Relaxed structures: ScB2

A uniaxial stress strained ScB2 along [0001]. Positive strain is tensile. The atoms and the rest of the lattice relaxed, so that the only stress is the imposed one.

ScB2 (P6/mmm), relaxed in rVV10 (our DFT code):
{"group": "P6/mmm", "cell": {"a": 3.142, "c": 3.534}, "sites": [["B", "2d", "1/3", "2/3", 0.5], ["Sc", "1a", 0, 0, 0]]}

ScB2 (P6/mmm), -1.5% uniaxial strain along [0001], relaxed in PBEsol (VASP):
{"group": "P6/mmm", "cell": {"a": 3.135, "c": 3.437}, "sites": [["B", "2d", "1/3", "2/3", 0.5], ["Sc", "1a", 0, 0, 0]]}

ScB2 (P6/mmm), -1.5% uniaxial strain along [0001], relaxed in rVV10 (our DFT code):
{"group": "P6/mmm", "cell": {"a": 3.149, "c": 3.481}, "sites": [["B", "2d", "1/3", "2/3", 0.5], ["Sc", "1a", 0, 0, 0]]}

ScB2 (P6/mmm), -1.5% uniaxial strain along [0001], relaxed in OFR2 (VASP):
{"group": "P6/mmm", "cell": {"a": 3.151, "c": 3.46}, "sites": [["B", "2d", "1/3", "2/3", 0.5], ["Sc", "1a", 0, 0, 0]]}

ScB2 (P6/mmm), -1.5% uniaxial strain along [0001], relaxed in r2SCAN (our DFT code):
{"group": "P6/mmm", "cell": {"a": 3.148, "c": 3.472}, "sites": [["B", "2d", "1/3", "2/3", 0.5], ["Sc", "1a", 0, 0, 0]]}

ScB2 (P6/mmm), -1.5% uniaxial strain along [0001], relaxed in HSE06 (our DFT code):
{"group": "P6/mmm", "cell": {"a": 3.142, "c": 3.457}, "sites": [["B", "2d", "1/3", "2/3", 0.5], ["Sc", "1a", 0, 0, 0]]}

ScB2 (P6/mmm), -1.5% uniaxial strain along [0001], relaxed in LDA (CP2K):
{"group": "P6/mmm", "cell": {"a": 3.104, "c": 3.402}, "sites": [["B", "2d", "1/3", "2/3", 0.5], ["Sc", "1a", 0, 0, 0]]}

ScB2 (P6/mmm), +1.5% uniaxial strain along [0001], relaxed in PBEsol (VASP):
{"group": "P6/mmm", "cell": {"a": 3.122, "c": 3.541}, "sites": [["B", "2d", "1/3", "2/3", 0.5], ["Sc", "1a", 0, 0, 0]]}

ScB2 (P6/mmm), +1.5% uniaxial strain along [0001], relaxed in rVV10 (our DFT code):
{"group": "P6/mmm", "cell": {"a": 3.137, "c": 3.587}, "sites": [["B", "2d", "1/3", "2/3", 0.5], ["Sc", "1a", 0, 0, 0]]}

ScB2 (P6/mmm), +1.5% uniaxial strain along [0001], relaxed in OFR2 (VASP):
{"group": "P6/mmm", "cell": {"a": 3.14, "c": 3.566}, "sites": [["B", "2d", "1/3", "2/3", 0.5], ["Sc", "1a", 0, 0, 0]]}

ScB2 (P6/mmm), +1.5% uniaxial strain along [0001], relaxed in r2SCAN (our DFT code):
{"group": "P6/mmm", "cell": {"a": 3.138, "c": 3.578}, "sites": [["B", "2d", "1/3", "2/3", 0.5], ["Sc", "1a", 0, 0, 0]]}

ScB2 (P6/mmm), +1.5% uniaxial strain along [0001], relaxed in HSE06 (our DFT code):
{"group": "P6/mmm", "cell": {"a": 3.132, "c": 3.563}, "sites": [["B", "2d", "1/3", "2/3", 0.5], ["Sc", "1a", 0, 0, 0]]}

ScB2 (P6/mmm), +1.5% uniaxial strain along [0001], relaxed in LDA (CP2K):
{"group": "P6/mmm", "cell": {"a": 3.092, "c": 3.506}, "sites": [["B", "2d", "1/3", "2/3", 0.5], ["Sc", "1a", 0, 0, 0]]}

ScB2 (P6/mmm), +3% uniaxial strain along [0001], relaxed in PBEsol (VASP):
{"group": "P6/mmm", "cell": {"a": 3.117, "c": 3.594}, "sites": [["B", "2d", "1/3", "2/3", 0.5], ["Sc", "1a", 0, 0, 0]]}

ScB2 (P6/mmm), +3% uniaxial strain along [0001], relaxed in rVV10 (our DFT code):
{"group": "P6/mmm", "cell": {"a": 3.131, "c": 3.64}, "sites": [["B", "2d", "1/3", "2/3", 0.5], ["Sc", "1a", 0, 0, 0]]}

ScB2 (P6/mmm), +3% uniaxial strain along [0001], relaxed in OFR2 (VASP):
{"group": "P6/mmm", "cell": {"a": 3.135, "c": 3.619}, "sites": [["B", "2d", "1/3", "2/3", 0.5], ["Sc", "1a", 0, 0, 0]]}

ScB2 (P6/mmm), +3% uniaxial strain along [0001], relaxed in r2SCAN (our DFT code):
{"group": "P6/mmm", "cell": {"a": 3.133, "c": 3.63}, "sites": [["B", "2d", "1/3", "2/3", 0.5], ["Sc", "1a", 0, 0, 0]]}

ScB2 (P6/mmm), +3% uniaxial strain along [0001], relaxed in HSE06 (our DFT code):
{"group": "P6/mmm", "cell": {"a": 3.128, "c": 3.615}, "sites": [["B", "2d", "1/3", "2/3", 0.5], ["Sc", "1a", 0, 0, 0]]}

ScB2 (P6/mmm), +3% uniaxial strain along [0001], relaxed in LDA (CP2K):
{"group": "P6/mmm", "cell": {"a": 3.087, "c": 3.557}, "sites": [["B", "2d", "1/3", "2/3", 0.5], ["Sc", "1a", 0, 0, 0]]}

ScB2 (P6/mmm), +3% uniaxial strain along [0001], other dimensions held, relaxed in PBEsol (VASP):
{"group": "P6/mmm", "cell": {"a": 3.128, "c": 3.594}, "sites": [["B", "2d", "1/3", "2/3", 0.5], ["Sc", "1a", 0, 0, 0]]}

ScB2 (P6/mmm), +3% uniaxial strain along [0001], other dimensions held, relaxed in rVV10 (our DFT code):
{"group": "P6/mmm", "cell": {"a": 3.143, "c": 3.64}, "sites": [["B", "2d", "1/3", "2/3", 0.5], ["Sc", "1a", 0, 0, 0]]}

ScB2 (P6/mmm), +3% uniaxial strain along [0001], other dimensions held, relaxed in OFR2 (VASP):
{"group": "P6/mmm", "cell": {"a": 3.146, "c": 3.619}, "sites": [["B", "2d", "1/3", "2/3", 0.5], ["Sc", "1a", 0, 0, 0]]}

ScB2 (P6/mmm), +3% uniaxial strain along [0001], other dimensions held, relaxed in r2SCAN (our DFT code):
{"group": "P6/mmm", "cell": {"a": 3.143, "c": 3.63}, "sites": [["B", "2d", "1/3", "2/3", 0.5], ["Sc", "1a", 0, 0, 0]]}

ScB2 (P6/mmm), +3% uniaxial strain along [0001], other dimensions held, relaxed in HSE06 (our DFT code):
{"group": "P6/mmm", "cell": {"a": 3.137, "c": 3.615}, "sites": [["B", "2d", "1/3", "2/3", 0.5], ["Sc", "1a", 0, 0, 0]]}

ScB2 (P6/mmm), +3% uniaxial strain along [0001], other dimensions held, relaxed in LDA (CP2K):
{"group": "P6/mmm", "cell": {"a": 3.098, "c": 3.557}, "sites": [["B", "2d", "1/3", "2/3", 0.5], ["Sc", "1a", 0, 0, 0]]}
